Crystal record: CoPdSi (P63/mmc)

The starting structure is that of Co2Ge (P6_3/mmc), with Ge replaced by Si and half of the Co replaced by Pd in one ordered arrangement.

Method
VASP relaxed the cell in r2SCAN, with PBE PAW potentials (Si, Co, Pd), a 450 eV cutoff, Gaussian smearing of 0.1 eV. A copy was also relaxed with PBEsol (VASP), the machine-learned potential SevenNet-l3i5 and LDA (Quantum ESPRESSO).

Computing times, on virtual CPUs of a shared Intel Xeon server
Method | k-points | One run
r2SCAN (VASP) | 11×11×7 | not given
r2SCAN (GPAW) | 11×11×7 | 2.9 min on 6 CPUs
PBEsol (VASP) | 11×11×7 | not given
LDA (Quantum ESPRESSO) | 11×11×7 | not given
revTPSS (VASP) | 11×11×7 | not given
SevenNet-l3i5 | n/a | under 1 s on 1 CPU
One run is the wall time to compute the 6-atom cell from scratch, at fixed geometry with those k-points, plus any analysis of its bands, orbitals and charges, which differs between methods.

A machine-learned potential finds that this structure, once disturbed, distorts and gains at least 149 meV per atom. The properties listed below are for a state with no moment on Co. The density of states is a broadened average over interpolated bands, and can be 20% or more from the value at the Fermi level itself.

Structure
data_CoPdSi
_symmetry_space_group_name_H-M 'P63/mmc'
_symmetry_Int_Tables_number 194
_cell_length_a 3.964
_cell_length_b 3.964
_cell_length_c 5.38
_cell_angle_alpha 90
_cell_angle_beta 90
_cell_angle_gamma 120
loop_
_atom_site_label
_atom_site_fract_x
_atom_site_fract_y
_atom_site_fract_z
Si1 0.3333 0.6667 0.25
Co1 0.6667 0.3333 0.25
Pd1 0 0 0

Properties
Formation energy (eV/atom): r2SCAN gives −0.292, PBEsol gives −0.488, SevenNet-l3i5 gives −0.437
Volume per atom (Å³): r2SCAN gives 12.20, PBEsol gives 12.04, SevenNet-l3i5 gives 12.44, LDA gives 11.76
Bulk modulus (GPa): SevenNet-l3i5 gives 218
Density of states at E_F (states/eV per atom): r2SCAN gives 0.59, PBEsol gives 0.61, LDA gives 0.57

It has no band gap in r2SCAN, and the states at the Fermi level are mainly Co d and Pd d.

Stability
At 0 K, SevenNet-l3i5 finds it unstable, with imaginary vibration in a supercell of 48 atoms (down to 98i cm⁻¹).